Relaxed structures: Fe2Co3Pt3

A uniaxial stress strained Fe2Co3Pt3 along [100]. Positive strain is tensile. The atoms and the rest of the lattice relaxed, so that the only stress is the imposed one.

Fe2Co3Pt3 (P4mm), -1% uniaxial strain along [100], spin-polarized, relaxed in PBEsol (VASP):
{"group": "Pmm2", "cell": {"a": 3.699, "b": 3.751, "c": 7.21}, "sites": [["Co", "1b", 0, 0.5, 0.74], ["Co", "1c", 0.5, 0, 0.7412], ["Co", "1d", 0.5, 0.5, 0.518], ["Fe", "1a", 0, 0, 0.5199], ["Fe", "1a", 0, 0, 0.9751], ["Pt", "1b", 0, 0.5, 0.2628], ["Pt", "1c", 0.5, 0, 0.2615], ["Pt", "1d", 0.5, 0.5, 0.9817]]}

Fe2Co3Pt3 (P4mm), -0.5% uniaxial strain along [100], spin-polarized, relaxed in PBEsol (VASP):
{"group": "Pmm2", "cell": {"a": 3.717, "b": 3.743, "c": 7.196}, "sites": [["Co", "1b", 0, 0.5, 0.7402], ["Co", "1c", 0.5, 0, 0.7408], ["Co", "1d", 0.5, 0.5, 0.518], ["Fe", "1a", 0, 0, 0.5199], ["Fe", "1a", 0, 0, 0.975], ["Pt", "1b", 0, 0.5, 0.2625], ["Pt", "1c", 0.5, 0, 0.2619], ["Pt", "1d", 0.5, 0.5, 0.9816]]}

Fe2Co3Pt3 (P4mm), +0.5% uniaxial strain along [100], spin-polarized, relaxed in PBEsol (VASP):
{"group": "Pmm2", "cell": {"a": 3.729, "b": 3.755, "c": 7.169}, "sites": [["Co", "1b", 0, 0.5, 0.2598], ["Co", "1c", 0.5, 0, 0.2592], ["Co", "1d", 0.5, 0.5, 0.4817], ["Fe", "1a", 0, 0, 0.0252], ["Fe", "1a", 0, 0, 0.48], ["Pt", "1b", 0, 0.5, 0.7374], ["Pt", "1c", 0.5, 0, 0.738], ["Pt", "1d", 0.5, 0.5, 0.0185]]}

Fe2Co3Pt3 (P4mm), +1% uniaxial strain along [100], spin-polarized, relaxed in PBEsol (VASP):
{"group": "Pmm2", "cell": {"a": 3.722, "b": 3.773, "c": 7.156}, "sites": [["Co", "1b", 0, 0.5, 0.2602], ["Co", "1c", 0.5, 0, 0.259], ["Co", "1d", 0.5, 0.5, 0.4816], ["Fe", "1a", 0, 0, 0.0254], ["Fe", "1a", 0, 0, 0.48], ["Pt", "1b", 0, 0.5, 0.737], ["Pt", "1c", 0.5, 0, 0.7383], ["Pt", "1d", 0.5, 0.5, 0.0186]]}

Fe2Co3Pt3 (P4mm), +1% uniaxial strain along [100], other dimensions held, spin-polarized, relaxed in PBEsol (VASP):
{"group": "Pmm2", "cell": {"a": 3.736, "b": 3.773, "c": 7.183}, "sites": [["Co", "1b", 0, 0.5, 0.2598], ["Co", "1c", 0.5, 0, 0.259], ["Co", "1d", 0.5, 0.5, 0.4818], ["Fe", "1a", 0, 0, 0.0252], ["Fe", "1a", 0, 0, 0.4803], ["Pt", "1b", 0, 0.5, 0.7372], ["Pt", "1c", 0.5, 0, 0.7381], ["Pt", "1d", 0.5, 0.5, 0.0185]]}
